LuBiC3N6 (R3)

LuBiC3N6 was built from Lu2C3N6 (R32) by replacing 50% of the Lu by Sc in an ordered pattern, then replacing Sc by Bi.

We optimised the atoms and lattice with plane-wave HSE06 in VASP, keeping the symmetry. We then ran LAK (VASP) on the result. For comparison we relaxed it with r2SCAN (VASP) and the machine-learned potential MACE-MPA-0.

Computing times, on virtual CPUs of a shared AMD EPYC server
Method | k-points | One run
HSE06 (VASP) | 2×2×2 | 8.1 min on 2 CPUs
r2SCAN (VASP) | 6×6×6 | 3.4 min on 4 CPUs
LAK (VASP) | 6×6×6 | 11 min on 1 CPU
mTASK (VASP) | 6×6×6 | 4.2 min on 2 CPUs
DD-RSH-CAM (VASP) | 3×3×3 | 3.1 min on 12 CPUs
HSE06+BSE (VASP) | 5×5×5 | 17 min on 16 CPUs
MACE-MPA-0 | n/a | under 1 s on 1 CPU
One run is the wall time to compute the 11-atom cell from scratch, at fixed geometry with those k-points, plus any analysis of its bands, orbitals and charges, which differs between methods. One run of DD-RSH-CAM (VASP) leaves out the run for its permittivity. Semilocal runs correct the energies, forces and stresses of HSE06 (VASP) for a coarse k-mesh, and a single run's time leaves them out. The time of a method with +BSE in its name includes its semilocal bands and screening, but not the run whose gap it borrows.

Spin-orbit coupling is left out of the properties listed below, though the crystal holds Bi. The formation energy's elemental references include diamond-cubic C. Optical values are for the mean permittivity over polarisations, from direct transitions, broadened by 0.1 eV or more, and lack excitons, local fields and phonons. They have a k-mesh of their own (10×10×10), which can leave them a few per cent off. For HSE06 they come from its own bands, often on a coarser mesh. The onset of absorption is not the band gap. In tests on known crystals, it was typically 23% too low in PBEsol and 8% too low in r2SCAN, but 9% too high with the hybrid HSE06. In tests on transparent crystals, the index at 589 nm was typically 11% too high in PBEsol and 6% too high in r2SCAN, and 3 or 4% off with the hybrid HSE06. The HSE06 k-mesh is coarse, which can put its gap about 0.1 eV off.

The crystal is trigonal, R3 (No. 146, hexagonal axes), with a = 6.475 Å, c = 14.927 Å. Its sites are C 9b (0.3524, 0.0463, 0.3331); N 9b (0.3447, 0.1309, 0.2595), 9b (0.3619, 0.0636, 0.0717); Bi 3a (0, 0, 0.1807); Lu 3a (0, 0, 0.8264). Lu has 6 N at 2.29 to 2.36 Å; Bi has 3 N at 2.28 Å.

At 0 K, MACE-MPA-0 finds no imaginary vibration at the zone centre.

Band gap (eV): HSE06 gives 3.91, r2SCAN gives 3.14, LAK gives 3.34
Formation energy (eV/atom): HSE06 gives −0.269, r2SCAN gives −0.366, MACE-MPA-0 gives −0.385
Volume per atom (Å³): HSE06 gives 16.42, r2SCAN gives 16.26, MACE-MPA-0 gives 16.13
Onset of strong absorption (10 per μm), in eV: HSE06 gives 4.01, r2SCAN gives 3.27, LAK gives 3.42
Reflectance at 589 nm (%): HSE06 gives 12.7, r2SCAN gives 16.4, LAK gives 15.0
Refractive index at 589 nm: HSE06 gives 2.11, r2SCAN gives 2.36, LAK gives 2.26

In HSE06 the gap is indirect.